Relaxed structures: Co3Cu2

In Co3Cu2, one Cu atom in 12 (next to 10 Co and 2 Cu) was replaced by Zn, Pt or Au. All runs used one cell of 30 atoms, in which the atoms and the lattice relaxed.

Co3Cu2 (Cm), spin-polarized, relaxed in r2SCAN:
{"group": "Cm", "cell": {"a": 9.293, "b": 2.48, "c": 9.653, "beta": 92.93}, "sites": [["Co", "2a", 0.0338, 0, 0.6938], ["Co", "2a", 0.1682, 0, 0.9171], ["Co", "2a", 0.2367, 0, 0.2817], ["Co", "2a", 0.3329, 0.5, 0.0799], ["Co", "2a", 0.4322, 0, 0.886], ["Co", "2a", 0.4607, 0.5, 0.3107], ["Cu", "2a", 0.0682, 0.5, 0.1158], ["Cu", "2a", 0.1309, 0.5, 0.4838], ["Cu", "2a", 0.268, 0.5, 0.7151], ["Cu", "2a", 0.3685, 0, 0.5161]]}

Co3Cu2 (Cm), spin-polarized, relaxed in PBEsol:
{"group": "Cm", "cell": {"a": 9.146, "b": 2.476, "c": 9.512, "beta": 92.44}, "sites": [["Co", "2a", 0.0343, 0, 0.6914], ["Co", "2a", 0.1669, 0, 0.9192], ["Co", "2a", 0.2374, 0, 0.2778], ["Co", "2a", 0.3312, 0.5, 0.0806], ["Co", "2a", 0.4365, 0, 0.8842], ["Co", "2a", 0.4613, 0.5, 0.3126], ["Cu", "2a", 0.0654, 0.5, 0.1173], ["Cu", "2a", 0.1318, 0.5, 0.4815], ["Cu", "2a", 0.2672, 0.5, 0.7188], ["Cu", "2a", 0.368, 0, 0.5166]]}

Zn substituting for Cu (next to 10 Co and 2 Cu) in Co3Cu2 (Cm), 1 in 12, spin-polarized, relaxed in r2SCAN:
30
Lattice="-4.6518 -3.7364 -0.0024 -4.6518 3.7364 -0.0024 0.4798 0 -9.6278" pbc="T T T"
Co -5.765 -1.248 -8.819
Co -1.148 0 -8.845
Co -5.765 1.248 -8.819
Co -3.597 -2.501 -8.519
Co -3.6 0 -8.513
Co -3.597 2.501 -8.519
Cu -2.148 -1.247 -6.89
Cu -6.796 0 -6.884
Cu -2.148 1.247 -6.89
Co -4.634 -1.244 -6.672
Co 0.014 0 -6.684
Co -4.634 1.244 -6.672
Cu -3.182 -2.494 -4.979
Cu -3.177 0 -4.979
Cu -3.182 2.494 -4.979
Cu -5.644 -2.493 -4.659
Cu -5.642 0 -4.651
Cu -5.644 2.493 -4.659
Co -4.128 -1.254 -3.015
Co -8.792 0 -3.003
Co -4.128 1.254 -3.015
Co -6.731 -1.256 -2.719
Co -2.079 0 -2.701
Co -6.731 1.256 -2.719
Cu -5.224 -2.498 -1.122
Zn -5.219 0 -1.132
Cu -5.224 2.498 -1.122
Co -3.038 -1.271 -0.764
Co -7.734 0 -0.779
Co -3.038 1.271 -0.764

Zn substituting for Cu (next to 10 Co and 2 Cu) in Co3Cu2 (Cm), 1 in 12, spin-polarized, relaxed in PBEsol:
30
Lattice="-4.5765 -3.7251 -0.0188 -4.5765 3.7251 -0.0188 0.438 0 -9.5022" pbc="T T T"
Co -5.701 -1.247 -8.749
Co -1.128 0 -8.742
Co -5.701 1.247 -8.749
Co -3.613 -2.482 -8.416
Co -3.597 0 -8.401
Co -3.613 2.482 -8.416
Cu -6.711 0 -6.862
Cu -2.13 -1.243 -6.839
Cu -2.13 1.243 -6.839
Co -4.592 -1.241 -6.586
Co -0.014 0 -6.57
Co -4.592 1.241 -6.586
Cu -3.144 -2.486 -4.93
Cu -3.143 0 -4.93
Cu -3.144 2.486 -4.93
Cu -5.578 -2.486 -4.597
Cu -5.58 0 -4.597
Cu -5.578 2.486 -4.597
Co -4.085 -1.247 -3.013
Co -8.656 0 -3.011
Co -4.085 1.247 -3.013
Co -6.64 -1.253 -2.669
Co -6.64 1.253 -2.669
Co -2.064 0 -2.642
Cu -5.115 -2.489 -1.14
Zn -5.11 0 -1.142
Cu -5.115 2.489 -1.14
Co -2.972 -1.255 -0.766
Co -7.582 0 -0.791
Co -2.972 1.255 -0.766

Pt substituting for Cu (next to 10 Co and 2 Cu) in Co3Cu2 (Cm), 1 in 12, spin-polarized, relaxed in r2SCAN:
30
Lattice="-4.6679 -3.7347 0.0075 -4.6679 3.7347 0.0075 0.5021 0 -9.6964" pbc="T T T"
Co -1.114 0 -8.87
Co -5.797 -1.266 -8.835
Co -5.797 1.266 -8.835
Co -3.603 -2.486 -8.575
Co -3.603 2.486 -8.575
Co -3.565 0 -8.546
Cu -2.141 -1.246 -6.913
Cu -6.82 0 -6.916
Cu -2.141 1.246 -6.913
Co -4.634 -1.238 -6.714
Co 0.034 0 -6.734
Co -4.634 1.238 -6.714
Cu -3.183 -2.494 -5.012
Cu -3.179 0 -5.003
Cu -3.183 2.494 -5.012
Cu -5.647 -2.494 -4.692
Cu -5.648 0 -4.693
Cu -5.647 2.494 -4.692
Co -4.132 -1.265 -3.045
Co -8.813 0 -3.003
Co -4.132 1.265 -3.045
Co -6.74 -1.267 -2.751
Co -6.74 1.267 -2.751
Co -2.076 0 -2.739
Cu -5.244 -2.527 -1.115
Pt -5.241 0 -1.106
Cu -5.244 2.527 -1.115
Co -3.045 -1.27 -0.778
Co -7.752 0 -0.751
Co -3.045 1.27 -0.778

Pt substituting for Cu (next to 10 Co and 2 Cu) in Co3Cu2 (Cm), 1 in 12, spin-polarized, relaxed in PBEsol:
30
Lattice="-4.6015 -3.7273 -0.0115 -4.6015 3.7273 -0.0115 0.4556 0 -9.5531" pbc="T T T"
Co -5.733 -1.269 -8.751
Co -1.119 0 -8.763
Co -5.733 1.269 -8.751
Co -3.613 -2.488 -8.453
Co -3.613 2.488 -8.453
Co -3.611 0 -8.421
Cu -2.136 -1.24 -6.854
Cu -6.734 0 -6.882
Cu -2.136 1.24 -6.854
Co -4.6 -1.245 -6.608
Co -0.003 0 -6.61
Co -4.6 1.245 -6.608
Cu -3.151 -2.49 -4.96
Cu -3.151 2.49 -4.96
Cu -3.154 0 -4.945
Cu -5.596 -2.488 -4.621
Cu -5.594 0 -4.624
Cu -5.596 2.488 -4.621
Co -4.092 -1.262 -3.028
Co -8.699 0 -3.022
Co -4.092 1.262 -3.028
Co -6.67 -1.256 -2.705
Co -2.065 0 -2.679
Co -6.67 1.256 -2.705
Cu -5.148 -2.517 -1.136
Pt -5.153 0 -1.125
Cu -5.148 2.517 -1.136
Co -2.987 -1.252 -0.781
Co -7.624 0 -0.777
Co -2.987 1.252 -0.781

Au substituting for Cu (next to 10 Co and 2 Cu) in Co3Cu2 (Cm), 1 in 12, spin-polarized, relaxed in r2SCAN:
30
Lattice="-4.6875 -3.7454 0.0052 -4.6875 3.7454 0.0052 0.4992 0 -9.6924" pbc="T T T"
Co -1.13 0 -8.877
Co -5.823 -1.278 -8.823
Co -5.823 1.278 -8.823
Co -3.608 -2.5 -8.566
Co -3.608 2.5 -8.566
Co -3.58 0 -8.528
Cu -2.152 -1.248 -6.91
Cu -6.843 0 -6.913
Cu -2.152 1.248 -6.91
Co -4.657 -1.248 -6.707
Co 0.028 0 -6.731
Co -4.657 1.248 -6.707
Cu -3.202 -2.503 -5.022
Cu -3.196 0 -5.008
Cu -3.202 2.503 -5.022
Cu -5.678 -2.501 -4.691
Cu -5.677 0 -4.687
Cu -5.678 2.501 -4.691
Co -4.143 -1.276 -3.06
Co -4.143 1.276 -3.06
Co -8.848 0 -3.021
Co -6.798 -1.282 -2.766
Co -6.798 1.282 -2.766
Co -2.096 0 -2.739
Cu -5.264 -2.543 -1.124
Au -5.268 0 -1.119
Cu -5.264 2.543 -1.124
Co -3.036 -1.278 -0.756
Co -7.807 0 -0.757
Co -3.036 1.278 -0.756

Au substituting for Cu (next to 10 Co and 2 Cu) in Co3Cu2 (Cm), 1 in 12, spin-polarized, relaxed in PBEsol:
30
Lattice="-4.611 -3.7401 -0.0148 -4.611 3.7401 -0.0148 0.4497 0 -9.5494" pbc="T T T"
Co -1.122 0 -8.765
Co -5.751 -1.274 -8.74
Co -5.751 1.274 -8.74
Co -3.626 -2.495 -8.446
Co -3.605 0 -8.398
Co -3.626 2.495 -8.446
Cu -2.14 -1.246 -6.852
Cu -6.753 0 -6.883
Cu -2.14 1.246 -6.852
Co -4.617 -1.249 -6.604
Co -0.009 0 -6.607
Co -4.617 1.249 -6.604
Cu -3.165 -2.501 -4.969
Cu -3.163 0 -4.954
Cu -3.165 2.501 -4.969
Cu -5.618 -2.497 -4.622
Cu -5.614 0 -4.622
Cu -5.618 2.497 -4.622
Co -4.093 -1.274 -3.054
Co -4.093 1.274 -3.054
Co -8.728 0 -3.036
Co -6.712 -1.265 -2.715
Co -2.079 0 -2.671
Co -6.712 1.265 -2.715
Cu -5.155 -2.535 -1.145
Au -5.156 0 -1.137
Cu -5.155 2.535 -1.145
Co -2.969 -1.267 -0.769
Co -7.662 0 -0.78
Co -2.969 1.267 -0.769
